Relaxed structures: Cu

One point defect at a time was put into pure Cu: Cu vacancy; H interstitial; N interstitial. The perfect cell has 27 atoms. Its lattice was held, and the atoms relaxed.

A neutral Cu vacancy in Cu (Fm-3m), 27-atom cell, relaxed in PBEsol (VASP):
{"group": "Fm-3m", "cell": {"a": 10.702}, "sites": [["Cu", "24e", 0, 0, 0.3327], ["Cu", "32f", 0.1667, 0.1667, 0.3333], ["Cu", "48h", 0, 0.165, 0.165]]}

A neutral H interstitial in Cu (Fm-3m), 27-atom cell, relaxed in PBEsol (VASP):
{"group": "Fm-3m", "cell": {"a": 10.702}, "sites": [["Cu", "4a", 0, 0, 0], ["Cu", "24e", 0, 0, 0.3297], ["Cu", "32f", 0.1672, 0.1672, 0.3328], ["Cu", "48h", 0, 0.1668, 0.1668], ["H", "4b", 0, 0, 0.5]]}

A neutral N interstitial in Cu (Fm-3m), 27-atom cell, relaxed in PBEsol (VASP):
{"group": "Fm-3m", "cell": {"a": 10.702}, "sites": [["Cu", "4a", 0, 0, 0], ["Cu", "24e", 0, 0, 0.323], ["Cu", "32f", 0.1679, 0.1679, 0.3321], ["Cu", "48h", 0, 0.1663, 0.1663], ["N", "4b", 0, 0, 0.5]]}
